Relaxed structures: La2Au2Al

One point defect at a time was put into La2Au2Al: Al vacancy; La vacancy; Au vacancy. The perfect cell has 30 atoms. Its lattice was held, and the atoms relaxed.

La2Au2Al (P4/mbm), relaxed in PBEsol:
{"group": "P4/mbm", "cell": {"a": 7.835, "c": 4.047}, "sites": [["Al", "2b", 0, 0, 0.5], ["Au", "4h", 0.13, 0.37, 0.5], ["La", "4g", 0.1753, 0.6753, 0]]}

A neutral Al vacancy in La2Au2Al (P4/mbm), 30-atom cell, relaxed in r2SCAN:
{"group": "P4/m", "cell": {"a": 7.996, "c": 12.14}, "sites": [["Al", "1c", 0.5, 0.5, 0], ["Al", "2g", 0, 0, 0.3551], ["Al", "2h", 0.5, 0.5, 0.3327], ["Au", "4j", 0.1401, 0.3841, 0], ["Au", "8l", 0.1265, 0.369, 0.333], ["La", "4k", 0.1791, 0.6696, 0.5], ["La", "8l", 0.1781, 0.6727, 0.1694]]}

A neutral Al vacancy in La2Au2Al (P4/mbm), 30-atom cell, relaxed in PBEsol:
{"group": "P4/m", "cell": {"a": 7.835, "c": 12.14}, "sites": [["Al", "1c", 0.5, 0.5, 0], ["Al", "2g", 0, 0, 0.3494], ["Al", "2h", 0.5, 0.5, 0.3326], ["Au", "4j", 0.1429, 0.3856, 0], ["Au", "8l", 0.1284, 0.3685, 0.333], ["La", "4k", 0.1778, 0.6694, 0.5], ["La", "8l", 0.1756, 0.6745, 0.1688]]}

A neutral La vacancy in La2Au2Al (P4/mbm), 30-atom cell, relaxed in r2SCAN:
29
Lattice="7.9959 0 0 0 7.9959 0 0 0 12.1395" pbc="T T T"
La 2.533 1.48 0.013
La 6.558 2.874 0.013
La 5.106 6.359 0.013
Al 7.851 0.18 1.552
Au 7.671 5.602 1.623
Au 5.023 0.935 1.888
Au 2.722 6.805 1.901
Al 3.654 3.992 2.03
Au 1.035 3.075 2.081
La 5.491 6.488 3.867
La 2.565 1.269 4.041
La 6.505 2.569 3.966
La 1.419 5.335 4.187
Al 7.832 0.052 6.083
Au 5.12 0.925 6.083
Au 0.903 2.789 6.083
Al 4.064 3.956 6.083
Au 6.87 4.929 6.083
Au 3.198 6.832 6.083
La 1.419 5.335 7.978
La 2.565 1.269 8.124
La 6.505 2.569 8.199
La 5.491 6.488 8.299
Au 1.035 3.075 10.084
Al 3.654 3.992 10.136
Au 5.023 0.935 10.278
Au 2.722 6.805 10.264
Au 7.671 5.602 10.542
Al 7.851 0.18 10.613

A neutral La vacancy in La2Au2Al (P4/mbm), 30-atom cell, relaxed in PBEsol:
29
Lattice="7.8351 0 0 0 7.8351 0 0 0 12.1396" pbc="T T T"
La 2.454 1.4 0.013
La 6.407 2.912 0.013
La 5.043 6.25 0.013
Al 7.637 0.279 1.605
Au 7.649 5.545 1.562
Au 4.893 0.951 1.875
Au 2.667 6.634 1.879
Al 3.6 3.864 2.021
Au 0.991 2.965 2.078
La 5.383 6.352 3.815
La 2.499 1.194 4.047
La 6.35 2.55 3.973
La 1.397 5.192 4.181
Au 4.99 0.941 6.083
Au 0.884 2.722 6.083
Al 3.964 3.83 6.083
Au 6.741 4.902 6.083
Au 3.183 6.627 6.083
Al 7.638 7.83 6.083
La 1.397 5.192 7.984
La 2.499 1.194 8.118
La 6.35 2.55 8.192
La 5.383 6.352 8.35
Au 0.991 2.965 10.087
Al 3.6 3.864 10.144
Au 4.893 0.951 10.29
Au 2.667 6.634 10.286
Al 7.637 0.279 10.56
Au 7.649 5.545 10.603

A neutral Au vacancy in La2Au2Al (P4/mbm), 30-atom cell, relaxed in r2SCAN:
{"group": "Amm2", "cell": {"a": 12.14, "b": 11.308, "c": 11.308}, "sites": [["Al", "4d", 0, 0.2414, 0.2415], ["Al", "8f", 0.3306, 0.2487, 0.2459], ["Au", "2a", 0, 0, 0.1221], ["Au", "4c", 0.3338, 0, 0.8727], ["Au", "4c", 0.3342, 0, 0.1294], ["Au", "4d", 0, 0.1282, 0.5055], ["Au", "8f", 0.329, 0.1277, 0.5065], ["La", "2b", 0.5, 0, 0.3255], ["La", "2b", 0.5, 0, 0.6757], ["La", "4c", 0.1616, 0, 0.6852], ["La", "4c", 0.166, 0, 0.3248], ["La", "4e", 0.5, 0.1787, 0.9961], ["La", "8f", 0.1661, 0.1751, 0.9966]]}

A neutral Au vacancy in La2Au2Al (P4/mbm), 30-atom cell, relaxed in PBEsol:
{"group": "Amm2", "cell": {"a": 12.14, "b": 11.08, "c": 11.08}, "sites": [["Al", "4d", 0, 0.2397, 0.2416], ["Al", "8f", 0.3306, 0.2495, 0.2475], ["Au", "2a", 0, 0, 0.1247], ["Au", "4c", 0.3338, 0, 0.8704], ["Au", "4c", 0.3347, 0, 0.1298], ["Au", "4d", 0, 0.1295, 0.5042], ["Au", "8f", 0.3285, 0.1292, 0.5057], ["La", "2b", 0.5, 0, 0.3267], ["La", "2b", 0.5, 0, 0.674], ["La", "4c", 0.1603, 0, 0.6846], ["La", "4c", 0.1664, 0, 0.3254], ["La", "4e", 0.5, 0.178, 0.9964], ["La", "8f", 0.1656, 0.1737, 0.9967]]}
